Crystal record: VNi7 (I4/mmm)

VNi7 was built from VPd7 (I4/mmm) by replacing Pd by Ni.

We optimised the atoms and lattice with plane-wave PBEsol in VASP, keeping the symmetry. For comparison we relaxed it with the machine-learned potential SevenNet-l3i5 and r2SCAN (VASP).

Computing times, on virtual CPUs of a shared Intel Xeon server
Method | k-points | One run
PBEsol (VASP) | 9×9×9 | not given
r2SCAN (VASP) | 9×9×9 | not given
OFR2 (VASP) | 9×9×9 | not given
SevenNet-l3i5 | n/a | under 1 s on 1 CPU
PBEsol+DMFT (w2dynamics) | 10×10×10 | 11 min on 16 CPUs
One run is the wall time to compute the 8-atom cell from scratch, at fixed geometry with those k-points, plus any analysis of its bands, orbitals and charges, which differs between methods. DMFT's k-points and times are for primitive cells, which can have fewer atoms, and one run covers its bands and all the iterations of its loop.

The properties listed below are for a state with no moment on Ni. The density of states is a broadened average over interpolated bands, and can be 20% or more from the value at the Fermi level itself.

Formation energy (eV/atom): PBEsol gives −0.131, SevenNet-l3i5 gives −0.133, r2SCAN gives −0.076
Volume per atom (Å³): PBEsol gives 10.54, SevenNet-l3i5 gives 10.97, r2SCAN gives 10.65
Bulk modulus (GPa): SevenNet-l3i5 gives 206
Density of states at E_F (states/eV per atom): PBEsol gives 1.27, r2SCAN gives 1.20

It has no band gap in PBEsol, and the states at the Fermi level are mainly Ni d. Dynamical mean-field theory (PBEsol+DMFT in w2dynamics; U = 8.5 eV and J = 0.93 eV on Ni d; U = 4.9 eV and J = 0.64 eV on V d) describes the paramagnet at 600 K. Such results depend on U and J. The paramagnet is a Fermi liquid. It has a mass enhancement of 1.8 and no large unscreened d moment.

At 0 K, SevenNet-l3i5 finds no imaginary vibration in a supercell of 32 atoms.

The crystal is tetragonal (I4/mmm). Its primitive cell in fractional coordinates:
a, b, c = 3.493, 3.493, 7.34 Å; α, β, γ = 103.76°, 103.76°, 90°
V 0 0 0
Ni 0.5 0.5 0
Ni 0.7482 0.7482 0.4964
Ni 0.2518 0.2518 0.5036
Ni 0.8761 0.3761 0.7521
Ni 0.1239 0.6239 0.2479
Ni 0.3761 0.8761 0.7521
Ni 0.6239 0.1239 0.2479